SrGaF5 (Immm)

This crystal was modelled from SrScF5 (Immm) by replacing Sc by Ga.

HSE06: hybrid DFT (VASP), gave the structure
r2SCAN: meta-GGA DFT (VASP), relaxed for itself
PET-MAD-S 1.6: machine-learned potential, relaxed for itself
PBEsol: plane-wave DFT (GPAW), relaxed for itself

Computing times, on virtual CPUs of a shared AMD EPYC server
Method | k-points | One run
HSE06 (VASP) | 3×3×3 | not given
PBEsol (GPAW) | 7×7×7 | 3.6 min on 2 CPUs
r2SCAN (VASP) | 7×7×7 | not given
HSE06+BSE (VASP) | 5×5×5 | not given
PET-MAD-S 1.6 | n/a | under 1 s on 1 CPU
One run is the wall time to compute the 7-atom cell from scratch, at fixed geometry with those k-points, plus any analysis of its bands, orbitals and charges, which differs between methods. Semilocal runs correct the energies, forces and stresses of HSE06 (VASP) for a coarse k-mesh, and a single run's time leaves them out. The time of a method with +BSE in its name includes its semilocal bands and screening, but not the run whose gap it borrows.

A machine-learned potential finds that this structure, once disturbed, distorts and gains at least 11 meV per atom. The HSE06 k-mesh is coarse, which can put its gap about 0.1 eV off.

The crystal is orthorhombic (Immm). Its primitive cell in extended XYZ format, in Å:
7
Lattice="-1.9732 3.3764 4.214 1.9732 -3.3764 4.214 1.9732 3.3764 -4.214" pbc="T T T"
F 0 3.376 0
F 0 1.912 4.214
F 1.973 1.464 0
F 0 0 2.373
F 0 0 6.056
Ga 0 0 4.214
Sr 0 0 0

Sr has 6 F at 2.37 to 2.46 Å; Ga has 6 F at 1.84 to 1.97 Å.

At 0 K, PET-MAD-S 1.6 finds it unstable, with imaginary vibration in a supercell of 56 atoms (down to 93i cm⁻¹).

Property | Method and value
Band gap (eV) | HSE06 gives 8.16, r2SCAN gives 6.71, PBEsol gives 5.52
Formation energy (eV/atom) | HSE06 gives −3.354, r2SCAN gives −3.469, PET-MAD-S 1.6 gives −3.479, PBEsol gives −3.179
Volume per atom (Å³) | HSE06 gives 16.04, r2SCAN gives 15.88, PET-MAD-S 1.6 gives 15.80, PBEsol gives 16.02
Bulk modulus (GPa) | PET-MAD-S 1.6 gives 76
Harmonic-mean electron mass (m_e) | r2SCAN gives 0.566, PBEsol gives 0.577

In HSE06 the gap is indirect. Excitons were added by the Bethe-Salpeter equation (HSE06+BSE, in VASP), on PBEsol bands moved rigidly to the gap of HSE06. In tests, such excitons' binding energies lay up to 35% above those of published calculations. The ions are held still. In a polar crystal their screening weakens the real binding, at times severalfold if it is well under 1 eV. The equation's k-mesh and limited bands can put its refractive index 5% off, or 10% near the absorption edge. HSE06's gap is often 1 to 3 eV too narrow in a wide-gap crystal, and about 1 eV in a thin film, which puts the excitons too low by as much, and an index up to 15% too high. In HSE06+BSE, the lowest direct exciton's binding energy is 2.10 eV, the lowest bright exciton's energy is 6.41 eV and the mean refractive index at 589 nm is 1.48. The binding energy counts from the smallest direct gap, and that exciton is dark or weak.